Tetragonal Hf2ZrSiSe8 from first principles

Hf2ZrSiSe8 was built from Zr3SnO8 (P-43m) by replacing 66.7% of the Zr by Hf in an ordered pattern, then replacing Sn by Si, then replacing O by Se.

Method
Structure relaxed by HSE06 in the program VASP. Relaxed separately: r2SCAN (VASP) and the machine-learned potential SevenNet-0.

Computing times, on virtual CPUs of a shared Intel Xeon server
Method | k-points | One run
HSE06 (VASP) | 3×3×3 | 9.2 min on 16 CPUs
r2SCAN (VASP) | 5×5×5 | 5.2 min on 1 CPU
mBJ (VASP) | 5×5×5 | 16 min on 1 CPU
HSE12s (VASP) | 3×3×3 | 8 min on 12 CPUs
HSE06+BSE (VASP) | 4×4×4 | 20 min on 16 CPUs
SevenNet-0 | n/a | under 1 s on 1 CPU
One run is the wall time to compute the 12-atom cell from scratch, at fixed geometry with those k-points, plus any analysis of its bands, orbitals and charges, which differs between methods. Semilocal runs correct the energies, forces and stresses of HSE06 (VASP) for a coarse k-mesh, and a single run's time leaves them out. The time of a method with +BSE in its name includes its semilocal bands and screening, but not the run whose gap it borrows.

Optical values are for the mean permittivity over polarisations, from direct transitions, broadened by 0.1 eV or more, and lack excitons, local fields and phonons. They have a k-mesh of their own, which can leave them a few per cent off. For HSE06 they come from its own bands, often on a coarser mesh. The onset of absorption is not the band gap. In tests on known crystals, it was typically 23% too low in PBEsol and 8% too low in r2SCAN, but 9% too high with the hybrid HSE06. They have a k-mesh of their own (8×8×8), which can leave them a few per cent off. In tests on transparent crystals, the index at 589 nm was typically 11% too high in PBEsol and 6% too high in r2SCAN, and 3 or 4% off with the hybrid HSE06. The HSE06 k-mesh is coarse, which can put its gap about 0.05 eV off.

Properties
Property | HSE06 | r2SCAN | SevenNet-0
Band gap (eV) | 0.99 | 0.57 | n/a
Formation energy (eV/atom) | −1.033 | −1.042 | −0.935
Volume per atom (Å³) | 22.38 | 22.69 | 22.98
Onset of strong absorption (10 per μm), in eV | 2.16 | n/a | n/a
Reflectance at 589 nm (%) | 34.6 | 40.6 | n/a
Refractive index at 589 nm | 3.80 | 3.98 | n/a

In HSE06 the gap is nearly direct; the conduction edge is mainly Zr d and Hf d. PBEsol in the program VASP disagrees on the onset of strong absorption (10 per μm), giving 0.75 eV. GAM in the program VASP disagrees on the formation energy, giving −0.433 eV/atom.

Stability
At 0 K, PBEsol in the program VASP finds no imaginary vibration at the zone centre.

Structure
data_Hf2ZrSiSe8
_symmetry_space_group_name_H-M 'P-42m'
_symmetry_Int_Tables_number 111
_cell_length_a 6.433
_cell_length_b 6.433
_cell_length_c 6.492
_cell_angle_alpha 90
_cell_angle_beta 90
_cell_angle_gamma 90
loop_
_atom_site_label
_atom_site_fract_x
_atom_site_fract_y
_atom_site_fract_z
Se1 0.2108 0.2108 0.2074
Se2 0.3022 0.3022 0.6932
Hf1 0 0.5 0.5
Zr1 0.5 0.5 0
Si1 0 0 0

Hf has 8 Se at 2.64 to 2.98 Å; Zr has 8 Se at 2.68 to 2.96 Å; Si has 4 Se at 2.34 Å.